Relaxed structures: LaYAl2O6

In LaYAl2O6, one Al atom in 8 was replaced by Si, Cd or Hg. All runs used one cell of 40 atoms, in which the atoms and the lattice relaxed.

Si substituting for Al in LaYAl2O6 (Imm2), 1 in 8, relaxed in PBE:
40
Lattice="5.3574 -0.0026 5.3669 5.3574 0.0026 -5.3669 -5.3574 7.4573 -0.0037" pbc="T T T"
O 3.976 2.143 -3.964
O 1.384 5.353 -3.988
O 5.348 0.017 -3.101
Y 2.679 3.759 -2.761
Al 5.361 1.868 -2.693
Al -0.008 5.591 -2.691
La 2.679 7.435 -2.653
O -0.041 3.716 -2.402
O 5.399 3.716 -2.402
O 6.635 1.585 -1.302
O 1.304 5.811 -1.298
O 4.053 5.811 -1.298
O -1.297 5.885 -1.291
O 1.352 1.604 -1.223
O 4.005 1.604 -1.223
O 2.679 3.635 -0.414
Y 0.02 7.436 -0.058
Si 2.679 1.857 0.002
Al 8.036 1.865 -0.006
La -0.017 3.736 -0.002
La 5.375 3.736 -0.002
Al -2.679 5.607 -0.016
Al 2.679 5.586 0.006
O 8.036 0 0.285
O 2.679 0.086 0.31
O 1.437 2.131 1.323
O 3.921 2.131 1.323
O 6.739 2.14 1.403
O 1.387 5.326 1.381
O 3.97 5.326 1.381
O -1.384 5.351 1.379
O 5.367 0.015 2.266
Y 2.679 3.742 2.616
La 8.036 0.003 2.679
Al 5.354 1.865 2.674
Al 0.008 5.588 2.676
O 4.08 1.583 4.065
O 1.297 5.882 4.076
O 2.679 3.727 4.928
Y -0.02 7.434 5.309

Cd substituting for Al in LaYAl2O6 (Imm2), 1 in 8, spin-polarized, relaxed in PBE:
40
Lattice="5.397 0.0156 5.4285 5.397 -0.0156 -5.4285 -5.397 7.713 0.0221" pbc="T T T"
O 3.998 2.23 -4.008
O 1.384 5.392 -4.022
O 0.072 7.697 -3.243
Y 2.699 3.857 -2.857
Al 5.391 1.925 -2.699
Al 0.033 5.775 -2.712
O 0.127 3.864 -2.292
O 5.27 3.864 -2.292
O 1.181 1.393 -1.398
O 4.216 1.393 -1.398
O 6.708 1.6 -1.261
O -1.305 6.035 -1.329
O 1.296 6.196 -1.309
O 4.101 6.196 -1.309
O 2.699 4.071 -0.619
Y 0.025 7.649 -0.095
Al 8.096 1.909 0.02
Cd 2.699 1.957 0.005
La -0.011 3.868 0.048
La 5.408 3.868 0.048
Al -2.699 5.735 0.011
Al 2.699 5.832 -0.015
O -2.699 7.517 0.442
O 2.699 7.704 0.385
O 6.796 2.245 1.42
O -1.384 5.407 1.407
O 1.378 5.485 1.417
O 4.019 5.485 1.417
O 1.337 2.47 1.605
O 4.06 2.47 1.605
O -0.072 7.712 2.185
La 2.699 0.051 2.745
Al 5.403 1.941 2.729
Y 2.699 3.981 2.693
Al -0.033 5.791 2.717
La 2.699 7.674 2.736
O 1.305 6.05 4.1
O 4.086 1.616 4.167
O 2.699 3.861 4.984
Y -0.025 7.665 5.334

Hg substituting for Al in LaYAl2O6 (Imm2), 1 in 8, spin-polarized, relaxed in PBE:
40
Lattice="5.3886 0.0096 5.4176 5.3886 -0.0096 -5.4176 -5.3886 7.8019 0.0126" pbc="T T T"
O 4 2.261 -4.005
O 1.377 5.435 -4.01
O 5.46 0.003 -3.266
Y 2.694 3.893 -2.866
La 8.083 0.027 -2.678
Al 5.381 1.951 -2.691
Al 0.04 5.837 -2.711
O 0.121 3.896 -2.285
O 5.267 3.896 -2.285
O 1.198 1.375 -1.403
O 4.191 1.375 -1.403
O 6.686 1.608 -1.261
O -1.307 6.075 -1.344
O 1.284 6.294 -1.321
O 4.105 6.294 -1.321
O 2.694 4.183 -0.657
Y 0.029 7.73 -0.105
Al 8.083 1.923 0.012
Hg 2.694 1.988 0.026
La -0.016 3.928 0.047
La 5.404 3.928 0.047
Al -2.694 5.785 0.02
Al 2.694 5.916 -0.041
O -2.694 7.543 0.438
O 2.694 7.794 0.368
O 6.778 2.271 1.413
O -1.377 5.445 1.407
O 1.372 5.565 1.405
O 4.017 5.565 1.405
O 1.344 2.547 1.613
O 4.045 2.547 1.613
O 5.317 0.013 2.151
Al 5.396 1.96 2.726
Y 2.694 4.086 2.704
Al -0.04 5.847 2.707
La 2.694 7.73 2.713
O 1.307 6.085 4.074
O 4.091 1.617 4.157
O 2.694 3.893 4.977
Y -0.029 7.74 5.312
